Relaxed structures: Mg4Rh7As6

In Mg4Rh7As6, one Mg atom in 8 was replaced by Mn, Cu or Zn. All runs used one cell of 34 atoms, in which the atoms and the lattice relaxed.

Mg4Rh7As6 (Im-3m), relaxed in vdW-DF3-opt2 (Quantum ESPRESSO):
{"group": "Im-3m", "cell": {"a": 8.116}, "sites": [["As", "12e", 0, 0, 0.313], ["Mg", "8c", 0.25, 0.25, 0.25], ["Rh", "2a", 0, 0, 0], ["Rh", "12d", 0, 0.25, 0.5]]}

Mg4Rh7As6 (Im-3m), relaxed in HSE06 (our DFT code):
{"group": "Im-3m", "cell": {"a": 8.043}, "sites": [["As", "12e", 0, 0, 0.3156], ["Mg", "8c", 0.25, 0.25, 0.25], ["Rh", "2a", 0, 0, 0], ["Rh", "12d", 0, 0.25, 0.5]]}

Mg4Rh7As6 (Im-3m), relaxed in HISS (our DFT code):
{"group": "Im-3m", "cell": {"a": 8.017}, "sites": [["As", "12e", 0, 0, 0.3165], ["Mg", "8c", 0.25, 0.25, 0.25], ["Rh", "2a", 0, 0, 0], ["Rh", "12d", 0, 0.25, 0.5]]}

Mn substituting for Mg in Mg4Rh7As6 (Im-3m), 1 in 8, spin-polarized, relaxed in r2SCAN (our DFT code):
{"group": "R-3m", "cell": {"a": 11.421, "c": 14.007}, "sites": [["As", "18h", 0.1042, 0.2085, 0.1447], ["As", "18h", 0.105, 0.2101, 0.6446], ["Mg", "3b", 0, 0, 0.5], ["Mg", "9d", 0, 0.5, 0.5], ["Mg", "9e", 0, 0.5, 0], ["Mn", "3a", 0, 0, 0], ["Rh", "6c", 0, 0, 0.2506], ["Rh", "18f", 0, 0.2489, 0], ["Rh", "18g", 0, 0.2504, 0.5]]}

Mn substituting for Mg in Mg4Rh7As6 (Im-3m), 1 in 8, spin-polarized, relaxed in PBEsol (our DFT code):
{"group": "R-3m", "cell": {"a": 11.351, "c": 13.944}, "sites": [["As", "18h", 0.1032, 0.2064, 0.1448], ["As", "18h", 0.1048, 0.2097, 0.6445], ["Mg", "3b", 0, 0, 0.5], ["Mg", "9d", 0, 0.5, 0.5], ["Mg", "9e", 0, 0.5, 0], ["Mn", "3a", 0, 0, 0], ["Rh", "6c", 0, 0, 0.2513], ["Rh", "18f", 0, 0.2478, 0], ["Rh", "18g", 0, 0.251, 0.5]]}

Mn substituting for Mg in Mg4Rh7As6 (Im-3m), 1 in 8, spin-polarized, relaxed in HSE06 (our DFT code):
{"group": "R-3m", "cell": {"a": 11.37, "c": 13.932}, "sites": [["As", "18h", 0.1048, 0.2096, 0.1445], ["As", "18h", 0.1052, 0.2103, 0.6445], ["Mg", "3b", 0, 0, 0.5], ["Mg", "9d", 0, 0.5, 0.5], ["Mg", "9e", 0, 0.5, 0], ["Mn", "3a", 0, 0, 0], ["Rh", "6c", 0, 0, 0.2503], ["Rh", "18f", 0, 0.2497, 0], ["Rh", "18g", 0, 0.2502, 0.5]]}

Mn substituting for Mg in Mg4Rh7As6 (Im-3m), 1 in 8, spin-polarized, relaxed in HISS (our DFT code):
{"group": "R-3m", "cell": {"a": 11.337, "c": 13.888}, "sites": [["As", "18h", 0.1053, 0.2105, 0.1443], ["As", "18h", 0.1055, 0.2109, 0.6443], ["Mg", "3b", 0, 0, 0.5], ["Mg", "9d", 0, 0.5, 0.5], ["Mg", "9e", 0, 0.5, 0], ["Mn", "3a", 0, 0, 0], ["Rh", "6c", 0, 0, 0.2504], ["Rh", "18f", 0, 0.2499, 0], ["Rh", "18g", 0, 0.2501, 0.5]]}

Cu substituting for Mg in Mg4Rh7As6 (Im-3m), 1 in 8, relaxed in r2SCAN (our DFT code):
{"group": "R-3m", "cell": {"a": 11.383, "c": 14.011}, "sites": [["As", "18h", 0.1027, 0.2054, 0.1433], ["As", "18h", 0.1049, 0.2099, 0.6439], ["Cu", "3a", 0, 0, 0], ["Mg", "3b", 0, 0, 0.5], ["Mg", "9d", 0, 0.5, 0.5], ["Mg", "9e", 0, 0.5, 0], ["Rh", "6c", 0, 0, 0.2516], ["Rh", "18f", 0, 0.2491, 0], ["Rh", "18g", 0, 0.2511, 0.5]]}

Cu substituting for Mg in Mg4Rh7As6 (Im-3m), 1 in 8, relaxed in PBEsol (our DFT code):
{"group": "R-3m", "cell": {"a": 11.324, "c": 13.948}, "sites": [["As", "18h", 0.1022, 0.2043, 0.1436], ["As", "18h", 0.1047, 0.2095, 0.6441], ["Cu", "3a", 0, 0, 0], ["Mg", "3b", 0, 0, 0.5], ["Mg", "9d", 0, 0.5, 0.5], ["Mg", "9e", 0, 0.5, 0], ["Rh", "6c", 0, 0, 0.2519], ["Rh", "18f", 0, 0.2485, 0], ["Rh", "18g", 0, 0.2513, 0.5]]}

Cu substituting for Mg in Mg4Rh7As6 (Im-3m), 1 in 8, relaxed in HSE06 (our DFT code):
{"group": "R-3m", "cell": {"a": 11.332, "c": 13.932}, "sites": [["As", "18h", 0.103, 0.2059, 0.1424], ["As", "18h", 0.1049, 0.2098, 0.6438], ["Cu", "3a", 0, 0, 0], ["Mg", "3b", 0, 0, 0.5], ["Mg", "9d", 0, 0.5, 0.5], ["Mg", "9e", 0, 0.5, 0], ["Rh", "6c", 0, 0, 0.251], ["Rh", "18f", 0, 0.25, 0], ["Rh", "18g", 0, 0.2509, 0.5]]}

Cu substituting for Mg in Mg4Rh7As6 (Im-3m), 1 in 8, relaxed in HISS (our DFT code):
{"group": "R-3m", "cell": {"a": 11.299, "c": 13.886}, "sites": [["As", "18h", 0.1033, 0.2066, 0.1421], ["As", "18h", 0.1051, 0.2101, 0.6436], ["Cu", "3a", 0, 0, 0], ["Mg", "3b", 0, 0, 0.5], ["Mg", "9d", 0, 0.5, 0.5], ["Mg", "9e", 0, 0.5, 0], ["Rh", "6c", 0, 0, 0.2506], ["Rh", "18f", 0, 0.2504, 0], ["Rh", "18g", 0, 0.2507, 0.5]]}

Zn substituting for Mg in Mg4Rh7As6 (Im-3m), 1 in 8, relaxed in r2SCAN (our DFT code):
{"group": "R-3m", "cell": {"a": 11.402, "c": 14.034}, "sites": [["As", "18h", 0.1042, 0.2085, 0.146], ["As", "18h", 0.1055, 0.211, 0.6444], ["Mg", "3b", 0, 0, 0.5], ["Mg", "9d", 0, 0.5, 0.5], ["Mg", "9e", 0, 0.5, 0], ["Rh", "6c", 0, 0, 0.2514], ["Rh", "18f", 0, 0.2469, 0], ["Rh", "18g", 0, 0.251, 0.5], ["Zn", "3a", 0, 0, 0]]}

Zn substituting for Mg in Mg4Rh7As6 (Im-3m), 1 in 8, relaxed in PBEsol (our DFT code):
{"group": "R-3m", "cell": {"a": 11.347, "c": 13.965}, "sites": [["As", "18h", 0.1038, 0.2076, 0.1462], ["As", "18h", 0.1052, 0.2104, 0.6447], ["Mg", "3b", 0, 0, 0.5], ["Mg", "9d", 0, 0.5, 0.5], ["Mg", "9e", 0, 0.5, 0], ["Rh", "6c", 0, 0, 0.2515], ["Rh", "18f", 0, 0.2469, 0], ["Rh", "18g", 0, 0.251, 0.5], ["Zn", "3a", 0, 0, 0]]}

Zn substituting for Mg in Mg4Rh7As6 (Im-3m), 1 in 8, relaxed in vdW-DF3-opt2 (Quantum ESPRESSO):
{"group": "R-3m", "cell": {"a": 11.448, "c": 14.085}, "sites": [["As", "18h", 0.1036, 0.2073, 0.1467], ["As", "18h", 0.1049, 0.2097, 0.6451], ["Mg", "3b", 0, 0, 0.5], ["Mg", "9d", 0, 0.5, 0.5], ["Mg", "9e", 0, 0.5, 0], ["Rh", "6c", 0, 0, 0.2515], ["Rh", "18f", 0, 0.247, 0], ["Rh", "18g", 0, 0.251, 0.5], ["Zn", "3a", 0, 0, 0]]}

Zn substituting for Mg in Mg4Rh7As6 (Im-3m), 1 in 8, relaxed in HSE06 (our DFT code):
{"group": "R-3m", "cell": {"a": 11.348, "c": 13.952}, "sites": [["As", "18h", 0.1046, 0.2091, 0.1454], ["As", "18h", 0.1056, 0.2113, 0.6444], ["Mg", "3b", 0, 0, 0.5], ["Mg", "9d", 0, 0.5, 0.5], ["Mg", "9e", 0, 0.5, 0], ["Rh", "6c", 0, 0, 0.251], ["Rh", "18f", 0, 0.2477, 0], ["Rh", "18g", 0, 0.2508, 0.5], ["Zn", "3a", 0, 0, 0]]}

Zn substituting for Mg in Mg4Rh7As6 (Im-3m), 1 in 8, relaxed in HISS (our DFT code):
{"group": "R-3m", "cell": {"a": 11.31, "c": 13.906}, "sites": [["As", "18h", 0.1048, 0.2096, 0.1451], ["As", "18h", 0.1059, 0.2119, 0.6441], ["Mg", "3b", 0, 0, 0.5], ["Mg", "9d", 0, 0.5, 0.5], ["Mg", "9e", 0, 0.5, 0], ["Rh", "6c", 0, 0, 0.251], ["Rh", "18f", 0, 0.2477, 0], ["Rh", "18g", 0, 0.2509, 0.5], ["Zn", "3a", 0, 0, 0]]}
